Computed properties of NbHfS4 (P-6m2)

NbHfS4 was built from WMoS4 (P3m1) by replacing Mo by Hf, then replacing W by Nb.

Method
r2SCAN+D3(BJ): meta-GGA DFT (our DFT code), gave the structure
HSE06+D3(BJ): hybrid DFT (our DFT code), relaxed for itself
rVV10: plane-wave DFT (our DFT code), relaxed for itself

Computing times, on virtual CPUs of a shared Intel Xeon server
Method | k-points | One run
r2SCAN+D3(BJ) (our DFT code) | 13×13×3 | 1.9 min on 1 CPU
r2SCAN+D3(BJ) (VASP) | 13×13×3 | not given
rVV10 (our DFT code) | 13×13×3 | 87 s on 1 CPU
MS-B86bl (VASP) | 13×13×3 | not given
r2SCAN+rVV10 (VASP) | 13×13×3 | not given
HSE06+D3(BJ) (our DFT code) | 11×11×3 | 2.6 min on 4 CPUs
PBEsol+DMFT (w2dynamics) | 16×16×4 | not given
One run is the wall time to compute the 6-atom cell from scratch, at fixed geometry with those k-points, plus any analysis of its bands, orbitals and charges, which differs between methods. DMFT's k-points and times are for primitive cells, which can have fewer atoms, and one run covers its bands and all the iterations of its loop.

The formation energy's elemental references include the S8 molecule. HSE06+D3(BJ) (our DFT code): In tests on layered crystals, this functional made a layer's own lattice about 1% too small, and put the layers about 3% too close. HSE06+D3(BJ) tends to make a metal's bands too wide and its moments too large, so a GGA is often nearer to measurement. The density of states is a broadened average over interpolated bands, and can be 20% or more from the value at the Fermi level itself.

Properties
Property | r2SCAN+D3(BJ) | HSE06+D3(BJ) | rVV10
Formation energy (eV/atom) | −1.440 | −1.419 | −1.298
Volume per atom (Å³) | 20.86 | 19.66 | 21.29
Bulk modulus (GPa) | n/a | n/a | 47
Density of states at E_F (states/eV per atom) | 0.54 | 0.43 | 0.58
Shear modulus (GPa) | n/a | n/a | 20
Highest phonon at Γ (cm⁻¹) | 391 | 405 | 371

It has no band gap in r2SCAN+D3(BJ), and the states at the Fermi level are mainly Nb d and S p. It has none in HSE06+D3(BJ) either. Dynamical mean-field theory (PBEsol+DMFT in w2dynamics; U = 3 eV and J = 0.48 eV on Nb d; a static U of 3 eV on S p) describes the paramagnet at 600 K. Such results depend on U and J, and some true Mott insulators stay metals. The paramagnet is a Fermi liquid. It has a mass enhancement of 1.2 and no large unscreened d moment.

Stability
At 0 K, r2SCAN+D3(BJ) finds no imaginary vibration at the zone centre.

Structure
data_NbHfS4
_symmetry_space_group_name_H-M 'P-6m2'
_symmetry_Int_Tables_number 187
_cell_length_a 3.429
_cell_length_b 3.429
_cell_length_c 12.296
_cell_angle_alpha 90
_cell_angle_beta 90
_cell_angle_gamma 120
loop_
_atom_site_label
_atom_site_fract_x
_atom_site_fract_y
_atom_site_fract_z
S1 0.6667 0.3333 0.1282
S2 0 0 0.376
Hf1 0 0 0
Nb1 0.6667 0.3333 0.5